Relaxed structures: TbRu2P2

Films of TbRu2P2 with (100) faces were cut to different thicknesses. Each has the bulk's composition, and bare surfaces. The in-plane lattice was held at the bulk's, and all atoms relaxed.

TbRu2P2 (I4/mmm), spin-polarized, relaxed in PBEsol:
{"group": "I4/mmm", "cell": {"a": 4.005, "c": 9.487}, "sites": [["P", "4e", 0, 0, 0.3757], ["Ru", "4d", 0, 0.5, 0.25], ["Tb", "2a", 0, 0, 0]]}

TbRu2P2 (I4/mmm), spin-polarized, relaxed in r2SCAN:
{"group": "I4/mmm", "cell": {"a": 4.036, "c": 9.588}, "sites": [["P", "4e", 0, 0, 0.3734], ["Ru", "4d", 0, 0.5, 0.25], ["Tb", "2a", 0, 0, 0]]}

The (100) surface of TbRu2P2 (I4/mmm), 4.0 Å film, spin-polarized, relaxed in PBEsol:
10
Lattice="9.487 0 0 0 4.0053 0 0 0 15.0027" pbc="T T F"
P 1.237 2.003 6.449
P 8.25 2.003 6.449
Ru 2.305 0 6.583
Ru 7.182 0 6.583
Tb 4.743 2.003 6.696
Tb 0 0 8.307
Ru 2.439 2.003 8.419
Ru 7.048 2.003 8.419
P 3.507 0 8.553
P 5.98 0 8.553

The (100) surface of TbRu2P2 (I4/mmm), 6.0 Å film, spin-polarized, relaxed in PBEsol:
15
Lattice="9.487 0 0 0 4.0053 0 0 0 17.0054" pbc="T T F"
P 1.233 2.003 6.439
P 8.254 2.003 6.439
Tb 4.743 2.003 6.529
Ru 2.326 0 6.584
Ru 7.161 0 6.584
Tb 0 0 8.503
P 3.511 0 8.503
P 5.976 0 8.503
Ru 2.37 2.003 8.503
Ru 7.117 2.003 8.503
Ru 2.326 0 10.422
Ru 7.161 0 10.422
Tb 4.743 2.003 10.476
P 1.233 2.003 10.567
P 8.254 2.003 10.567

The (100) surface of TbRu2P2 (I4/mmm), 6.0 Å film, spin-polarized, relaxed in r2SCAN:
15
Lattice="9.5883 0 0 0 4.0361 0 0 0 17.0054" pbc="T T F"
P 1.308 2.018 6.421
P 8.28 2.018 6.421
Tb 4.794 2.018 6.506
Ru 2.358 0 6.577
Ru 7.23 0 6.577
Tb 0 0 8.503
P 3.538 0 8.503
P 6.05 0 8.503
Ru 2.435 2.018 8.503
Ru 7.153 2.018 8.503
Ru 2.358 0 10.429
Ru 7.23 0 10.429
Tb 4.794 2.018 10.5
P 1.308 2.018 10.584
P 8.28 2.018 10.584
